Relaxed structures: Co3Si

In Co3Si, one Si atom in 8 was replaced by Ga or As. All runs used one cell of 32 atoms, in which the atoms and the lattice relaxed.

Co3Si (I4/mmm), spin-polarized, relaxed in PBEsol:
{"group": "I4/mmm", "cell": {"a": 3.525, "c": 6.61}, "sites": [["Co", "2a", 0, 0, 0], ["Co", "4d", 0, 0.5, 0.25], ["Si", "2b", 0, 0, 0.5]]}

Ga substituting for Si in Co3Si (I4/mmm), 1 in 8, spin-polarized, relaxed in PBEsol:
{"group": "I4/mmm", "cell": {"a": 7.088, "c": 13.191}, "sites": [["Co", "4d", 0, 0.5, 0.25], ["Co", "4e", 0, 0, 0.2512], ["Co", "8h", 0.2482, 0.2482, 0], ["Co", "16n", 0, 0.2488, 0.1252], ["Co", "16n", 0, 0.2537, 0.3733], ["Ga", "2b", 0, 0, 0.5], ["Si", "2a", 0, 0, 0], ["Si", "4c", 0, 0.5, 0], ["Si", "8f", 0.25, 0.25, 0.25]]}

As substituting for Si in Co3Si (I4/mmm), 1 in 8, spin-polarized, relaxed in PBEsol:
{"group": "I4/mmm", "cell": {"a": 7.045, "c": 13.319}, "sites": [["As", "2b", 0, 0, 0.5], ["Co", "4d", 0, 0.5, 0.25], ["Co", "4e", 0, 0, 0.2505], ["Co", "8h", 0.2447, 0.2447, 0], ["Co", "16n", 0, 0.25, 0.1261], ["Co", "16n", 0, 0.2517, 0.3748], ["Si", "2a", 0, 0, 0], ["Si", "4c", 0, 0.5, 0], ["Si", "8f", 0.25, 0.25, 0.25]]}
